Relaxed structures: InGaP2

One point defect at a time was put into InGaP2: Ga-on-P antisite; P-on-Ga antisite; F interstitial. The perfect cell has 32 atoms. Its lattice was held, and the atoms relaxed.

A neutral Ga-on-P antisite in InGaP2 (P-4m2), 32-atom cell, spin-polarized, relaxed in PBE (VASP):
{"group": "Fmm2", "cell": {"a": 16.167, "b": 16.167, "c": 11.531}, "sites": [["Ga", "4a", 0, 0, 0.7192], ["Ga", "8c", 0, 0.125, 0.1301], ["Ga", "8c", 0, 0.1304, 0.6179], ["Ga", "16e", 0.2476, 0.1249, 0.6254], ["In", "8d", 0.1159, 0, 0.8889], ["In", "8d", 0.1288, 0, 0.3743], ["In", "16e", 0.1259, 0.2476, 0.8726], ["P", "4a", 0, 0, 0.2424], ["P", "8b", 0.25, 0.25, 0.2379], ["P", "8c", 0, 0.2497, 0.2398], ["P", "8d", 0.2408, 0, 0.7416], ["P", "16e", 0.1251, 0.1267, 0.0162], ["P", "16e", 0.1263, 0.1274, 0.5052]]}

A neutral P-on-Ga antisite in InGaP2 (P-4m2), 32-atom cell, relaxed in PBE (VASP):
{"group": "I-42m", "cell": {"a": 11.432, "c": 11.531}, "sites": [["Ga", "2b", 0, 0, 0.5], ["Ga", "4c", 0, 0.5, 0], ["Ga", "8i", 0.2475, 0.2475, 0.4997], ["In", "16j", 0.0004, 0.2501, 0.7511], ["P", "2a", 0, 0, 0], ["P", "8i", 0.1238, 0.1238, 0.6157], ["P", "8i", 0.1273, 0.1273, 0.1129], ["P", "16j", 0.1244, 0.3744, 0.3855]]}

A neutral F interstitial in InGaP2 (P-4m2), 32-atom cell, relaxed in PBE (VASP):
{"group": "I-42m", "cell": {"a": 11.432, "c": 11.531}, "sites": [["F", "2a", 0, 0, 0], ["Ga", "4d", 0, 0.5, 0.25], ["Ga", "4e", 0, 0, 0.2483], ["Ga", "8i", 0.2475, 0.2475, 0.2469], ["In", "8f", 0, 0.2419, 0], ["In", "8g", 0, 0.2514, 0.5], ["P", "8i", 0.1244, 0.1244, 0.3648], ["P", "8i", 0.1298, 0.1298, 0.8577], ["P", "16j", 0.1226, 0.3733, 0.1335]]}
